Relaxed structures: NbMoSe2Te2

In NbMoSe2Te2, one Nb atom in 4 was replaced by Fe, Sb or Ta. All runs used one cell of 24 atoms, in which the atoms and the lattice relaxed.

NbMoSe2Te2 (P-6m2), relaxed in r2SCAN+rVV10 (VASP):
{"group": "P-6m2", "cell": {"a": 3.502, "c": 13.48}, "sites": [["Mo", "1a", 0, 0, 0], ["Nb", "1d", "1/3", "2/3", 0.5], ["Se", "2g", 0, 0, 0.3775], ["Te", "2h", "1/3", "2/3", 0.1346]]}

Fe substituting for Nb in NbMoSe2Te2 (P-6m2), 1 in 4, relaxed in r2SCAN+rVV10 (VASP) (doubtful: a missing or small moment may come from starting with too little spin, or none):
{"group": "P-6m2", "cell": {"a": 6.945, "c": 13.486}, "sites": [["Fe", "1b", 0, 0, 0.5], ["Mo", "1c", "1/3", "2/3", 0], ["Mo", "3j", 0.3335, 0.1667, 0], ["Nb", "3k", 0.0006, 0.5003, 0.5], ["Se", "2h", "1/3", "2/3", 0.3769], ["Se", "6n", 0.3182, 0.1591, 0.3826], ["Te", "2g", 0, 0, 0.135], ["Te", "6n", 0.5001, 0.0002, 0.1355]]}

Fe substituting for Nb in NbMoSe2Te2 (P-6m2), 1 in 4, relaxed in rev-vdW-DF2 (VASP):
{"group": "P-6m2", "cell": {"a": 6.926, "c": 13.309}, "sites": [["Fe", "1b", 0, 0, 0.5], ["Mo", "1c", "1/3", "2/3", 0], ["Mo", "3j", 0.3336, 0.1668, 0], ["Nb", "3k", 0.0013, 0.5007, 0.5], ["Se", "2h", "1/3", "2/3", 0.3741], ["Se", "6n", 0.3182, 0.1591, 0.3798], ["Te", "2g", 0, 0, 0.138], ["Te", "6n", 0.5002, 0.0004, 0.1387]]}

Sb substituting for Nb in NbMoSe2Te2 (P-6m2), 1 in 4, relaxed in r2SCAN+rVV10 (VASP):
{"group": "P-6m2", "cell": {"a": 7.136, "c": 13.448}, "sites": [["Mo", "1c", "1/3", "2/3", 0], ["Mo", "3j", 0.3336, 0.1668, 0], ["Nb", "3k", 0.5078, 0.0156, 0.5], ["Sb", "1b", 0, 0, 0.5], ["Se", "2h", "1/3", "2/3", 0.382], ["Se", "6n", 0.3546, 0.1773, 0.3731], ["Te", "2g", 0, 0, 0.1329], ["Te", "6n", 0.0005, 0.5003, 0.1329]]}

Sb substituting for Nb in NbMoSe2Te2 (P-6m2), 1 in 4, relaxed in rev-vdW-DF2 (VASP):
{"group": "P-6m2", "cell": {"a": 7.127, "c": 13.192}, "sites": [["Mo", "1c", "1/3", "2/3", 0], ["Mo", "3j", 0.3335, 0.1667, 0], ["Nb", "3k", 0.5066, 0.0132, 0.5], ["Sb", "1b", 0, 0, 0.5], ["Se", "2h", "1/3", "2/3", 0.379], ["Se", "6n", 0.3565, 0.1783, 0.3695], ["Te", "2g", 0, 0, 0.1367], ["Te", "6n", 0.0008, 0.5004, 0.1365]]}

Ta substituting for Nb in NbMoSe2Te2 (P-6m2), 1 in 4, relaxed in r2SCAN+rVV10 (VASP) (doubtful: the cells may differ in a second way, such as a distortion that only some of them made, so their differences needn't come from the stated change):
{"group": "P-6m2", "cell": {"a": 7.007, "c": 13.497}, "sites": [["Mo", "1c", "1/3", "2/3", 0], ["Mo", "3j", 0.3328, 0.1664, 0], ["Nb", "3k", 0.0163, 0.5082, 0.5], ["Se", "2h", "1/3", "2/3", 0.3725], ["Se", "6n", 0.3342, 0.1671, 0.3798], ["Ta", "1b", 0, 0, 0.5], ["Te", "2g", 0, 0, 0.1347], ["Te", "6n", 0.5001, 0.0002, 0.1343]]}

Ta substituting for Nb in NbMoSe2Te2 (P-6m2), 1 in 4, relaxed in rev-vdW-DF2 (VASP) (doubtful: the cells may differ in a second way, such as a distortion that only some of them made, so their differences needn't come from the stated change):
{"group": "P-6m2", "cell": {"a": 6.99, "c": 13.262}, "sites": [["Mo", "1c", "1/3", "2/3", 0], ["Mo", "3j", 0.3327, 0.1663, 0], ["Nb", "3k", 0.0123, 0.5062, 0.5], ["Se", "2h", "1/3", "2/3", 0.3703], ["Se", "6n", 0.3341, 0.167, 0.3762], ["Ta", "1b", 0, 0, 0.5], ["Te", "2g", 0, 0, 0.1383], ["Te", "6n", 0.5001, 0.0003, 0.1378]]}
